Relaxed structures: ZrTi3N4

One point defect at a time was put into ZrTi3N4: N vacancy (next to 6 Ti); Zr vacancy; Ti-on-Zr antisite. The perfect cell has 32 atoms. Its lattice was held, and the atoms relaxed.

A neutral N vacancy (next to 6 Ti) in ZrTi3N4 (Pm-3m), 32-atom cell, relaxed in r2SCAN (VASP):
{"group": "Im-3m", "cell": {"a": 8.699}, "sites": [["N", "6b", 0, 0, 0.5], ["N", "24h", 0, 0.2482, 0.2482], ["Ti", "12d", 0, 0.25, 0.5], ["Ti", "12e", 0, 0, 0.266], ["Zr", "8c", 0.25, 0.25, 0.25]]}

A neutral Ti-on-Zr antisite in ZrTi3N4 (Pm-3m), 32-atom cell, relaxed in r2SCAN (VASP):
{"group": "Im-3m", "cell": {"a": 8.699}, "sites": [["N", "8c", 0.25, 0.25, 0.25], ["N", "12d", 0, 0.25, 0.5], ["N", "12e", 0, 0, 0.244], ["Ti", "2a", 0, 0, 0], ["Ti", "24h", 0, 0.2469, 0.2469], ["Zr", "6b", 0, 0, 0.5]]}

A neutral Ti-on-Zr antisite in ZrTi3N4 (Pm-3m), 32-atom cell, relaxed in PBEsol (VASP):
{"group": "Im-3m", "cell": {"a": 8.633}, "sites": [["N", "8c", 0.25, 0.25, 0.25], ["N", "12d", 0, 0.25, 0.5], ["N", "12e", 0, 0, 0.2437], ["Ti", "2a", 0, 0, 0], ["Ti", "24h", 0, 0.2471, 0.2471], ["Zr", "6b", 0, 0, 0.5]]}
